Relaxed structures: MoGeSi

Films of MoGeSi with (100) faces were cut to different thicknesses. Each has the bulk's composition, and bare surfaces. Indices refer to the conventional cell of the ordered crystal (Cmmm). On the tetragonal axes of the simpler crystal in which Si and Ge aren't told apart, (100) is of the type {110}. The in-plane lattice was held at the bulk's, and all atoms relaxed.

The (100) surface of MoGeSi (Cmmm), 4.6 Å film, relaxed in PBE (GPAW):
12
Lattice="8.0751 0 0 0 4.6361 0 0 0 15.32" pbc="T T F"
Ge 2.629 2.318 6.226
Ge 5.446 2.318 6.226
Mo 4.038 0 6.462
Si 1.243 0 6.649
Si 6.832 0 6.649
Mo 0 2.318 6.862
Mo 4.038 2.318 8.458
Si 2.795 0 8.671
Si 5.28 0 8.671
Mo 0 0 8.858
Ge 1.408 2.318 9.094
Ge 6.667 2.318 9.094

The (100) surface of MoGeSi (Cmmm), 7.0 Å film, relaxed in PBE (GPAW):
18
Lattice="8.0751 0 0 0 4.6361 0 0 0 17.6401" pbc="T T F"
Ge 2.717 2.318 6.346
Ge 5.358 2.318 6.346
Si 1.288 0 6.581
Si 6.787 0 6.581
Mo 0 2.318 6.625
Mo 4.038 0 6.67
Mo 0 0 8.82
Si 2.742 0 8.82
Si 5.333 0 8.82
Ge 1.367 2.318 8.82
Mo 4.038 2.318 8.82
Ge 6.708 2.318 8.82
Mo 4.038 0 10.97
Mo 0 2.318 11.015
Si 1.288 0 11.059
Si 6.787 0 11.059
Ge 2.717 2.318 11.294
Ge 5.358 2.318 11.294
